Relaxed structures: LaNi2B2C

In LaNi2B2C, every La atom was replaced by Ce or Gd. Each began in the structure of LaNi2B2C, and the atoms and the lattice relaxed within its symmetry.

LaNi2B2C (I4/mmm), relaxed in PBEsol+U (VASP):
{"group": "I4/mmm", "cell": {"a": 3.75, "c": 9.708}, "sites": [["B", "4e", 0, 0, 0.3462], ["C", "2b", 0, 0, 0.5], ["La", "2a", 0, 0, 0], ["Ni", "4d", 0, 0.5, 0.25]]}

LaNi2B2C (I4/mmm), relaxed in r2SCAN-L (VASP):
{"group": "I4/mmm", "cell": {"a": 3.784, "c": 9.807}, "sites": [["B", "4e", 0, 0, 0.348], ["C", "2b", 0, 0, 0.5], ["La", "2a", 0, 0, 0], ["Ni", "4d", 0, 0.5, 0.25]]}

CeNi2B2C (I4/mmm), relaxed in r2SCAN-L (VASP):
{"group": "I4/mmm", "cell": {"a": 3.631, "c": 10.187}, "sites": [["B", "4e", 0, 0, 0.3531], ["C", "2b", 0, 0, 0.5], ["Ce", "2a", 0, 0, 0], ["Ni", "4d", 0, 0.5, 0.25]]}

CeNi2B2C (I4/mmm), relaxed in r2SCAN (our DFT code):
{"group": "I4/mmm", "cell": {"a": 3.61, "c": 10.196}, "sites": [["B", "4e", 0, 0, 0.3529], ["C", "2b", 0, 0, 0.5], ["Ce", "2a", 0, 0, 0], ["Ni", "4d", 0, 0.5, 0.25]]}

GdNi2B2C (I4/mmm), spin-polarized, relaxed in PBEsol+U (VASP):
{"group": "I4/mmm", "cell": {"a": 3.56, "c": 10.157}, "sites": [["B", "4e", 0, 0, 0.3528], ["C", "2b", 0, 0, 0.5], ["Gd", "2a", 0, 0, 0], ["Ni", "4d", 0, 0.5, 0.25]]}

GdNi2B2C (I4/mmm), spin-polarized, relaxed in r2SCAN (our DFT code):
{"group": "I4/mmm", "cell": {"a": 3.568, "c": 10.255}, "sites": [["B", "4e", 0, 0, 0.3544], ["C", "2b", 0, 0, 0.5], ["Gd", "2a", 0, 0, 0], ["Ni", "4d", 0, 0.5, 0.25]]}

GdNi2B2C (I4/mmm), spin-polarized, relaxed in HSE06 (our DFT code):
{"group": "I4/mmm", "cell": {"a": 3.626, "c": 9.874}, "sites": [["B", "4e", 0, 0, 0.3495], ["C", "2b", 0, 0, 0.5], ["Gd", "2a", 0, 0, 0], ["Ni", "4d", 0, 0.5, 0.25]]}
